Relaxed structures from a DFT study of interstitial As in HfO2 (P42/nmc)

They can include metastable forms and reference structures, such as a clean host or a free molecule. Learned potentials proposed many of the starting structures, and made any amorphous part.

A periodic cell (AsHf20O40, charge +3), relaxed in DD-RSH-CAM:
61
Lattice="3.5764 7.1528 -5.2019 3.5764 7.1528 5.2019 7.1528 -3.5764 -5.2019" pbc="T T T"
O 10.025 5.84 -8.216
O 9.717 2.685 -7.949
O 8.01 4.5 -7.654
Hf 9.747 4.523 -6.573
Hf 6.222 4.581 -6.574
O 6.113 2.725 -5.458
O 6.431 6.294 -5.451
O 9.985 6.302 -5.486
O 9.873 2.774 -5.361
O 13.543 9.984 -5.337
O 7.997 1.02 -5.058
O 8.034 4.47 -5.053
O 4.526 4.68 -5.066
O 11.612 8.259 -5.076
O 4.901 8.119 -4.568
O 7.819 8.114 -4.631
Hf 4.517 3.002 -4.03
Hf 11.56 6.523 -4.037
Hf 8.15 -0.656 -3.853
Hf 7.927 2.76 -3.941
Hf 11.565 9.919 -3.865
Hf 8.011 6.148 -3.813
Hf 8.036 10.065 -3.849
Hf 4.377 6.305 -3.703
O 2.678 2.837 -2.881
O 6.245 6.085 -2.927
O 9.899 6.144 -2.895
O 9.635 2.635 -2.783
O 6.171 2.656 -2.84
O 9.801 9.883 -2.802
O 6.259 9.79 -2.74
O 8.01 4.453 -2.452
O 11.588 8.044 -2.468
O 7.974 0.854 -2.41
O 4.409 4.52 -2.421
O 7.955 11.688 -2.415
O 4.626 0.366 -2.212
O 8.083 7.923 -2.123
O 4.499 7.693 -1.957
Hf 9.746 4.489 -1.379
Hf 9.892 8.094 -1.352
Hf 6.272 1.008 -1.312
Hf 2.666 4.565 -1.304
Hf 6.222 4.563 -1.302
Hf 6.303 8.139 -1.15
Hf 6.234 11.796 -1.246
As 2.754 0.948 -0.355
O 6.591 6.266 -0.407
O 9.802 6.291 -0.283
O 6.054 2.689 -0.215
O 6.254 10.045 -0.219
O 2.709 2.903 -0.051
O 8.036 4.358 0.107
O 4.511 4.599 0.161
O 4.909 8.096 0.687
O 7.7 8.156 0.686
Hf 8.211 6.093 1.185
Hf 4.202 6.222 1.343
O 6.219 5.984 2.063
Hf 6.312 7.979 2.361
O 4.419 7.667 3.066

A periodic cell (AsHf20O40, charge +2, net moment 1 μB), relaxed in DD-RSH-CAM:
61
Lattice="3.5764 7.1528 -5.2019 3.5764 7.1528 5.2019 7.1528 -3.5764 -5.2019" pbc="T T T"
O 9.879 2.732 -8.085
O 8.077 4.598 -7.6
Hf 9.863 4.405 -6.562
Hf 6.35 4.369 -6.443
O 6.139 6.254 -5.618
O 9.882 2.639 -5.491
O 9.681 6.204 -5.5
O 13.36 9.661 -5.493
O 6.256 2.606 -5.355
O 4.491 4.342 -5.076
O 8.048 4.304 -5.051
O 8.037 0.866 -5.023
O 11.366 8.043 -4.922
O 7.876 7.99 -4.486
Hf 4.346 6.08 -4.103
Hf 7.99 -0.907 -3.974
Hf 8.265 5.947 -3.97
Hf 8.103 2.554 -3.912
Hf 11.668 6.313 -3.871
Hf 11.704 9.761 -3.936
Hf 4.594 2.662 -3.79
Hf 8.313 10.007 -3.814
As 6.353 7.966 -3.533
O 6.324 6.165 -3.121
O 6.352 10.158 -3.118
O 6.232 -0.726 -2.912
O 9.893 2.644 -2.874
O 2.722 2.692 -2.915
O 9.825 6.409 -2.855
O 6.372 2.684 -2.782
O 10.02 9.876 -2.761
O 8.104 0.907 -2.396
O 4.516 4.472 -2.437
O 8.091 4.492 -2.425
O 11.714 8.048 -2.393
O 8.239 11.671 -2.449
O 4.499 8.296 -2.2
O 4.523 1.108 -2.093
O 8.049 8.472 -2.005
Hf 2.65 0.864 -1.495
Hf 6.39 11.574 -1.497
Hf 6.384 0.842 -1.343
Hf 2.733 4.371 -1.299
Hf 6.281 4.373 -1.318
Hf 9.827 4.428 -1.254
Hf 9.932 8.046 -1.332
Hf 6.268 8.128 -0.925
O 2.453 2.577 -0.389
O 6.242 6.18 -0.353
O 9.685 6.305 -0.295
O 6.058 9.987 -0.267
O 6.129 2.649 -0.208
O 8.024 4.369 0.179
O 4.45 4.451 0.165
O 0.427 0.832 0.339
O 4.467 8.063 0.326
O 7.835 8.06 0.503
Hf 4.482 6.242 1.23
Hf 8.067 6.152 1.249
O 6.277 6.475 2.19
O 4.388 8.146 2.862

A periodic cell (AsHf20O40, charge +1), relaxed in DD-RSH-CAM:
61
Lattice="3.5764 7.1528 -5.2019 3.5764 7.1528 5.2019 7.1528 -3.5764 -5.2019" pbc="T T T"
O 9.914 2.787 -8.121
O 8.093 4.658 -7.596
Hf 9.87 4.387 -6.551
Hf 6.357 4.333 -6.452
O 6.069 6.237 -5.725
O 9.899 2.61 -5.519
O 9.671 6.213 -5.518
O 13.35 9.658 -5.53
O 6.334 2.616 -5.301
O 4.5 4.319 -5.113
O 8.095 4.29 -5.077
O 8.053 0.83 -4.994
O 7.475 -2.699 -4.861
O 11.31 8.058 -4.875
O 7.793 7.917 -4.385
Hf 4.365 6.125 -4.193
Hf 8.276 5.926 -3.986
Hf 11.732 9.774 -3.951
Hf 8.049 -0.96 -3.936
Hf 8.113 2.54 -3.906
Hf 11.663 6.316 -3.862
Hf 4.605 2.689 -3.763
Hf 8.303 9.917 -3.773
As 6.282 7.756 -3.353
O 6.278 5.874 -3.253
O 6.344 10.084 -3.073
O 6.246 -0.646 -2.965
O 9.939 2.638 -2.909
O 2.717 2.661 -2.906
O 9.805 6.445 -2.861
O 6.381 2.686 -2.773
O 10.081 9.912 -2.777
O 8.269 11.666 -2.486
O 8.138 0.952 -2.368
O 4.467 4.408 -2.413
O 8.113 4.45 -2.441
O 11.746 8.057 -2.379
O 4.529 1.122 -2.056
O 4.475 8.417 -2.148
O 8.163 8.739 -1.873
Hf 2.652 0.862 -1.506
Hf 6.438 11.575 -1.528
Hf 6.402 0.851 -1.342
Hf 2.736 4.318 -1.267
Hf 6.264 4.376 -1.343
Hf 9.814 4.458 -1.276
Hf 9.957 8.071 -1.311
Hf 6.322 8.21 -0.898
O 6.201 6.212 -0.452
O 2.456 2.535 -0.356
O 9.578 6.329 -0.353
O 6.089 2.629 -0.218
O 6.007 10.062 -0.241
O 4.438 4.404 0.18
O 7.981 4.372 0.171
O 4.447 8.071 0.337
O 7.835 8.09 0.538
Hf 4.501 6.208 1.169
Hf 8.092 6.164 1.237
O 6.274 6.531 2.112
O 4.377 8.212 2.887

A periodic cell (AsHf20O40, net moment 1 μB), relaxed in DD-RSH-CAM:
61
Lattice="3.5764 7.1528 -5.2019 3.5764 7.1528 5.2019 7.1528 -3.5764 -5.2019" pbc="T T T"
O 9.614 2.526 -7.852
O 8.057 4.482 -7.638
Hf 6.387 4.322 -6.45
Hf 9.825 4.415 -6.449
O 6.749 6.189 -5.811
O 9.899 6.153 -5.462
O 6.343 2.518 -5.42
O 9.917 2.679 -5.355
O 13.43 9.82 -5.283
O 4.479 4.283 -5.006
O 8.108 4.339 -4.979
O 8.305 7.964 -4.986
O 7.521 -2.018 -4.904
O 8.278 0.846 -4.744
O 11.37 8.1 -4.715
As 5.361 7.676 -4.518
Hf 8.043 9.724 -4.082
Hf 8.009 6.171 -3.981
Hf 11.617 6.254 -3.88
Hf 11.524 9.933 -3.936
Hf 4.635 2.571 -3.829
Hf 8.134 2.679 -3.809
Hf 4.127 5.725 -3.69
Hf 8.151 -0.7 -3.509
O 6.169 5.776 -3.131
O 2.744 2.522 -3.031
O 9.775 6.195 -2.914
O 6.274 -0.814 -2.808
O 6.362 2.738 -2.829
O 9.888 2.671 -2.759
O 9.776 9.8 -2.817
O 6.484 10.098 -2.768
O 4.693 0.959 -2.455
O 7.859 7.936 -2.476
O 8.1 4.42 -2.371
O 4.454 8.063 -2.271
O 8.12 0.958 -2.164
O 4.375 4.285 -2.245
O 8.279 11.957 -2.238
O 11.571 7.735 -2.123
Hf 2.853 0.879 -1.661
Hf 9.662 8.013 -1.488
Hf 6.298 4.48 -1.37
Hf 9.826 4.557 -1.308
Hf 6.474 11.716 -1.337
Hf 6.325 0.847 -1.154
Hf 6.204 8.166 -1.162
Hf 2.581 4.436 -1.114
O 6.184 6.268 -0.474
O 9.341 6.383 -0.457
O 2.979 2.611 -0.418
O 5.937 9.992 -0.338
O 6.239 2.729 -0.249
O 7.985 4.473 0.204
O 7.857 8.165 0.178
O 4.506 8.031 0.301
O 4.483 4.465 0.355
Hf 8.15 6.285 1.211
Hf 4.501 6.242 1.303
O 6.36 6.562 2.042
O 4.469 8.06 2.937

A periodic cell (AsHf20O40, charge -1), relaxed in DD-RSH-CAM:
61
Lattice="3.5764 7.1528 -5.2019 3.5764 7.1528 5.2019 7.1528 -3.5764 -5.2019" pbc="T T T"
O 9.63 2.558 -7.879
O 8.037 4.431 -7.634
Hf 9.763 4.348 -6.459
Hf 6.365 4.344 -6.449
O 6.891 6.155 -5.822
O 9.97 6.095 -5.478
O 6.322 2.533 -5.442
O 9.983 2.607 -5.383
O 13.458 9.848 -5.293
O 8.152 4.281 -4.957
O 4.519 4.357 -4.956
O 7.453 -1.956 -4.929
O 8.379 7.915 -4.899
O 8.242 0.805 -4.777
O 11.498 8.055 -4.794
As 5.376 7.77 -4.645
Hf 8.004 9.693 -4.077
Hf 7.99 6.119 -3.962
Hf 11.583 6.215 -3.901
Hf 11.49 9.863 -3.923
Hf 4.554 2.608 -3.837
Hf 8.085 2.621 -3.797
Hf 4.192 5.833 -3.675
Hf 8.119 -0.748 -3.486
O 6.195 5.818 -3.064
O 2.687 2.635 -2.969
O 6.314 2.831 -2.893
O 9.769 6.224 -2.939
O 6.199 -0.782 -2.832
O 9.859 2.65 -2.773
O 9.735 9.813 -2.832
O 6.471 10.193 -2.795
O 7.837 7.995 -2.45
O 4.673 1.065 -2.398
O 8.099 4.402 -2.359
O 8.073 0.963 -2.182
O 4.37 4.374 -2.212
O 11.511 7.855 -2.197
O 4.404 8.13 -2.174
O 8.241 12.014 -2.161
Hf 2.805 0.864 -1.69
Hf 9.618 8.029 -1.468
Hf 6.278 4.44 -1.334
Hf 9.819 4.515 -1.304
Hf 6.425 11.714 -1.287
Hf 6.282 0.778 -1.159
Hf 2.528 4.403 -1.202
Hf 6.197 8.115 -1.162
O 3.086 2.665 -0.47
O 9.252 6.35 -0.535
O 6.321 6.254 -0.449
O 6.288 2.651 -0.281
O 6.095 9.945 -0.305
O 7.986 4.412 0.226
O 7.882 8.151 0.223
O 4.604 7.99 0.344
O 4.7 4.447 0.416
Hf 8.101 6.239 1.154
Hf 4.48 6.203 1.331
O 6.353 6.523 2.072
O 4.432 8.094 2.877

A periodic cell (AsHf20O40, charge -3), relaxed in DD-RSH-CAM:
61
Lattice="3.5764 7.1528 -5.2019 3.5764 7.1528 5.2019 7.1528 -3.5764 -5.2019" pbc="T T T"
O 9.652 2.669 -8.021
O 8.096 4.737 -7.453
Hf 6.338 4.431 -6.505
Hf 9.823 4.385 -6.487
Hf 9.94 7.905 -6.332
O 6.585 6.233 -5.738
O 10.002 2.638 -5.457
O 6.089 2.725 -5.453
O 13.209 9.803 -5.548
O 9.9 6.035 -5.317
O 4.454 4.66 -5.123
O 7.991 1.114 -5.033
O 8.089 4.307 -4.962
O 11.654 7.861 -4.942
O 7.37 -2.658 -4.676
O 8.851 8.029 -4.58
Hf 8.086 -0.75 -4.062
Hf 4.389 2.839 -4.113
Hf 11.641 9.743 -4.122
Hf 8.013 6.179 -4.04
As 6.29 8.114 -3.876
Hf 4.39 6.313 -3.795
Hf 8.203 9.835 -3.759
Hf 4.628 -0.852 -3.707
Hf 8.031 2.697 -3.69
Hf 11.444 6.16 -3.727
O 6.247 5.548 -3.154
O 6.095 2.691 -2.934
O 9.957 2.669 -2.94
O 10.065 9.934 -2.799
O 6.495 -0.909 -2.693
O 9.617 6.237 -2.678
O 4.227 4.395 -2.513
O 8.274 11.699 -2.488
O 11.58 7.916 -2.429
O 8.015 1.106 -2.298
O 8.037 4.214 -2.216
O 4.576 0.733 -2.073
O 4.455 7.531 -2.02
O 8.126 8.499 -2.005
Hf 2.649 0.897 -1.49
Hf 6.083 4.346 -1.497
Hf 6.374 11.716 -1.499
Hf 2.588 4.535 -1.338
Hf 9.905 8.134 -1.292
Hf 9.716 4.596 -1.113
Hf 6.289 8.007 -1.12
O 2.154 2.742 -0.649
O 6.413 9.925 -0.54
O 6.177 6.096 -0.44
O 6.495 2.698 -0.337
O 9.763 6.485 -0.122
O 4.463 4.255 0.049
O 8.148 4.562 0.419
O 4.669 8.034 0.412
O 7.836 8.035 0.464
Hf 4.53 6.09 1.122
O 2.723 3.496 1.942
O 6.246 9.601 2.115
O 6.245 6.477 2.16
O 4.327 8.164 3.031

A periodic cell (AsHf20O40, charge +5), relaxed in DD-RSH-CAM:
61
Lattice="3.5764 7.1528 -5.2019 3.5764 7.1528 5.2019 7.1528 -3.5764 -5.2019" pbc="T T T"
O 9.919 2.887 -7.966
O 9.933 5.997 -8.026
O 7.827 4.491 -7.777
Hf 6.215 4.319 -6.51
Hf 10.012 4.508 -6.483
O 6.141 6.162 -5.755
O 9.81 6.402 -5.429
O 13.686 9.885 -5.446
O 6.259 2.691 -5.316
O 9.839 2.671 -5.317
O 7.957 0.937 -5.241
O 8.143 4.424 -5.245
O 11.61 8.323 -5.138
O 4.97 8.048 -4.38
O 7.555 8.045 -4.378
Hf 7.916 -0.698 -4.063
Hf 4.401 5.999 -4.069
Hf 8.181 6.059 -4.067
Hf 8.049 2.682 -4.047
Hf 11.564 6.535 -4.009
Hf 4.684 2.648 -3.725
Hf 11.619 9.835 -3.734
O 6.291 6.248 -3.144
As 6.262 8.046 -3.066
O 6.231 9.844 -3.144
O 9.739 6.515 -2.824
O 9.748 9.626 -2.762
O 6.423 2.712 -2.725
O 9.674 2.651 -2.726
O 8.055 0.821 -2.632
O 8.042 4.54 -2.636
O 11.839 8.025 -2.571
O 4.455 4.434 -2.511
O 8.066 11.66 -2.511
O 4.589 0.976 -2.125
O 4.967 7.902 -1.87
O 7.554 8.189 -1.867
Hf 2.685 0.894 -1.451
Hf 6.436 0.959 -1.395
Hf 9.662 4.407 -1.398
Hf 6.27 4.432 -1.327
Hf 2.728 4.621 -1.308
Hf 9.664 8.007 -1.282
Hf 6.251 11.663 -1.325
O 2.816 2.779 -0.552
O 6.776 6.13 -0.488
O 5.753 9.962 -0.485
O 5.997 2.633 -0.239
O 9.866 6.113 -0.225
Hf 6.26 8.045 -0.126
O 8.07 4.191 0.062
O 4.602 4.708 0.113
O 7.923 11.389 0.114
O 8.306 8.005 0.46
O 4.214 8.087 0.459
Hf 4.542 2.946 1.129
Hf 8.109 5.978 1.192
Hf 4.261 6.292 1.477
O 6.257 6.73 1.835
O 6.264 9.366 1.84
O 4.357 7.964 3.077

A periodic cell (AsHf20O40, charge +1), relaxed in DD-RSH-CAM:
61
Lattice="3.5764 7.1528 -5.2019 3.5764 7.1528 5.2019 7.1528 -3.5764 -5.2019" pbc="T T T"
O 9.898 2.568 -7.983
Hf 11.64 6.352 -7.818
O 8.238 4.425 -7.556
Hf 6.458 4.388 -6.583
Hf 9.88 4.11 -6.37
O 10.261 6.135 -6.017
O 9.871 2.394 -5.35
O 13.236 9.94 -5.401
O 6.2 2.757 -5.342
O 6.364 5.973 -5.271
As 8.094 -1.022 -5.169
O 8.122 7.788 -4.995
O 7.883 0.874 -4.936
O 8.3 4.374 -4.936
O 4.164 4.418 -4.838
O 11.439 8.022 -4.82
Hf 11.638 6.129 -4.161
Hf 8.069 9.674 -3.989
Hf 4.495 6.162 -3.859
Hf 11.633 9.755 -3.88
Hf 8.104 2.596 -3.809
Hf 4.537 2.703 -3.754
Hf 7.971 6.088 -3.768
O 6.157 -0.347 -3.116
O 9.895 6.068 -3.119
O 6.424 10.303 -3.04
O 6.308 2.684 -2.76
O 9.908 2.738 -2.815
O 9.731 9.915 -2.771
O 6.243 6.204 -2.706
O 4.488 7.918 -2.398
O 8.009 8.033 -2.423
O 4.321 1.234 -2.256
O 4.525 4.403 -2.28
O 8.057 4.424 -2.34
O 11.517 8.302 -2.237
O 8.082 1.165 -2.115
O 8.207 11.984 -2.114
Hf 2.651 4.381 -1.491
Hf 9.994 4.506 -1.504
Hf 2.711 0.525 -1.284
Hf 6.108 0.945 -1.295
Hf 9.781 8.176 -1.255
Hf 6.303 4.362 -1.161
Hf 6.328 7.831 -1.22
Hf 6.422 11.797 -1.236
O 5.788 9.797 -0.76
O 9.212 6.265 -0.594
O 2.757 2.539 -0.402
O 6.16 2.592 -0.172
O 6.267 6.187 -0.135
O 0.997 0.504 -0.029
O 4.459 7.827 0.171
O 7.803 8.195 0.258
O 4.628 4.369 0.369
O 7.79 4.374 0.367
Hf 8.083 6.201 1.144
Hf 4.573 6.124 1.367
O 6.159 10.16 2.059
O 6.47 6.217 2.449
O 4.668 7.993 2.675

A periodic cell (AsHf20O40, charge -1), relaxed in DD-RSH-CAM:
61
Lattice="3.5764 7.1528 -5.2019 3.5764 7.1528 5.2019 7.1528 -3.5764 -5.2019" pbc="T T T"
O 9.698 2.468 -7.886
Hf 11.67 6.288 -7.946
O 8.321 4.525 -7.639
Hf 6.484 4.499 -6.62
Hf 9.902 4.053 -6.279
O 10.325 6.18 -6.066
O 13.693 10.085 -5.367
O 7.905 1.366 -5.317
O 5.986 2.928 -5.284
As 7.844 -1.425 -5.178
O 6.206 5.941 -5.223
O 8.228 7.663 -5.071
O 8.23 4.35 -5.027
O 11.91 8.167 -4.93
O 3.939 4.393 -4.711
O 5.513 8.057 -4.492
Hf 11.565 6.314 -4.181
Hf 7.999 9.641 -4.063
Hf 11.574 9.815 -3.868
Hf 7.939 2.643 -3.769
Hf 7.851 6.109 -3.788
Hf 4.407 6.155 -3.798
Hf 4.431 2.719 -3.738
O 9.802 5.813 -3.309
O 6.199 -0.258 -3.217
O 9.76 2.7 -2.822
O 6.181 2.662 -2.712
O 9.841 9.932 -2.7
O 6.193 6.185 -2.613
O 11.27 7.868 -2.524
O 7.938 8.088 -2.51
O 4.311 1.042 -2.396
O 7.876 4.402 -2.415
O 4.383 7.847 -2.29
O 8.018 1.11 -2.215
O 4.42 4.448 -2.244
O 8.182 11.976 -2.018
Hf 9.783 4.493 -1.523
Hf 6.038 0.901 -1.411
Hf 2.363 4.232 -1.39
Hf 2.68 0.734 -1.238
Hf 6.296 7.806 -1.19
Hf 9.697 8.335 -1.227
Hf 6.357 11.821 -1.228
Hf 6.157 4.356 -1.119
O 5.806 9.775 -0.854
O 9.209 6.43 -0.755
O 3.393 2.654 -0.577
O 3.056 5.884 -0.161
O 6.297 2.485 -0.143
O 6.315 6.179 -0.093
O 8.015 4.359 0.194
O 7.804 8.224 0.208
O 4.509 7.912 0.309
O 4.999 4.344 0.628
Hf 8.105 6.203 1.147
Hf 4.532 6.138 1.456
O 2.833 3.304 2.056
O 6.063 9.873 2.177
O 6.49 6.201 2.46
O 4.536 7.676 2.934

A periodic cell (AsHf20O40, charge -2, net moment 1 μB), relaxed in DD-RSH-CAM:
61
Lattice="3.5764 7.1528 -5.2019 3.5764 7.1528 5.2019 7.1528 -3.5764 -5.2019" pbc="T T T"
O 10.405 4.452 -9.428
O 9.516 2.438 -7.92
O 7.977 4.424 -7.72
O 9.759 6.287 -7.733
Hf 6.332 4.386 -6.453
Hf 9.679 4.395 -6.536
Hf 9.9 7.896 -6.257
O 6.981 6.216 -5.935
O 6.156 2.577 -5.522
O 10.08 2.7 -5.485
O 13.218 9.739 -5.47
O 6.298 -0.665 -5.272
O 9.889 6.02 -5.279
O 4.615 4.641 -5.058
O 8.076 4.261 -4.994
O 8.385 0.892 -4.754
O 8.46 8.012 -4.825
O 11.427 7.969 -4.706
As 5.46 7.998 -4.646
Hf 11.531 9.953 -4.083
Hf 4.504 2.71 -3.986
Hf 7.937 6.221 -4.032
Hf 7.995 9.797 -3.989
Hf 7.878 -0.742 -3.678
Hf 8.147 2.667 -3.722
Hf 4.193 6.093 -3.674
Hf 11.413 6.227 -3.676
O 6.247 5.762 -3.099
O 2.664 2.607 -3.034
O 6.282 2.914 -3.024
O 10.005 2.533 -2.909
O 9.848 9.645 -2.909
O 6.271 10.109 -2.89
O 9.581 6.236 -2.7
O 4.708 1.047 -2.483
O 4.335 4.426 -2.387
O 7.807 8.033 -2.422
O 8.285 11.67 -2.433
O 8.197 4.22 -2.257
O 8.034 0.95 -2.197
O 4.396 7.943 -2.079
O 11.514 7.627 -2.03
Hf 2.801 0.941 -1.739
Hf 6.488 11.69 -1.454
Hf 6.252 4.447 -1.438
Hf 9.592 8.033 -1.44
Hf 2.597 4.422 -1.227
Hf 6.174 8.178 -1.158
Hf 9.824 4.56 -1.059
O 3.299 2.657 -0.577
O 6.074 6.284 -0.549
O 6.437 2.679 -0.381
O 6.516 10.006 -0.35
O 4.69 4.428 0.245
O 7.911 4.653 0.16
O 7.929 8.009 0.191
O 4.771 8.152 0.458
Hf 4.564 6.221 1.119
Hf 8.184 6.307 1.338
O 6.335 6.511 2.071
O 4.354 8.149 2.982

A periodic cell (AsHf20O40, charge -3), relaxed in DD-RSH-CAM:
61
Lattice="3.5764 7.1528 -5.2019 3.5764 7.1528 5.2019 7.1528 -3.5764 -5.2019" pbc="T T T"
O 9.973 4.057 -8.731
O 9.41 1.794 -8.207
O 7.92 4.493 -7.692
O 11.594 5.314 -7.09
Hf 9.761 4.594 -6.627
Hf 6.378 4.245 -6.387
O 10.273 2.776 -5.969
O 6.943 6.167 -6.03
O 13.343 9.775 -5.521
O 6.224 2.494 -5.306
O 9.765 6.156 -5.284
O 4.653 4.612 -5.193
O 6.396 -0.778 -5.146
O 8.175 4.225 -5.029
O 8.448 8.135 -4.93
O 8.478 0.988 -4.758
O 11.341 8.008 -4.692
As 5.457 7.861 -4.336
Hf 7.886 6.357 -4.152
Hf 8.131 9.882 -4.026
Hf 11.654 10.043 -4.001
Hf 4.442 2.593 -3.878
Hf 4.074 5.87 -3.766
Hf 8.066 2.689 -3.701
Hf 11.333 6.261 -3.664
Hf 7.96 -0.643 -3.608
O 6.354 5.426 -3.279
O 10.052 2.476 -3.141
O 6.42 10.193 -2.965
O 6.272 2.62 -2.766
O 9.464 6.171 -2.659
O 9.975 9.626 -2.72
O 6.157 -0.605 -2.597
O 4.512 1.046 -2.462
O 4.386 4.259 -2.454
O 7.889 8.086 -2.459
O 8.434 11.64 -2.527
O 8.175 0.992 -2.156
O 8.252 4.014 -2.138
O 11.432 7.42 -1.894
Hf 2.691 0.884 -1.576
Hf 6.633 11.716 -1.562
Hf 6.288 4.468 -1.462
Hf 9.602 7.981 -1.363
Hf 2.596 4.357 -1.27
Hf 6.207 8.307 -1.287
Hf 6.38 0.924 -1.089
Hf 9.807 4.587 -1.005
O 5.925 6.378 -0.839
O 3.173 2.616 -0.517
O 6.626 10.038 -0.359
O 6.441 2.809 -0.187
O 4.621 4.459 0.101
O 7.898 4.789 0.131
O 7.942 7.933 0.138
O 4.676 8.217 0.43
Hf 4.556 6.286 0.931
Hf 8.138 6.348 1.419
O 6.247 6.62 1.95
O 6.154 9.7 2.181
O 4.299 8.138 3.076
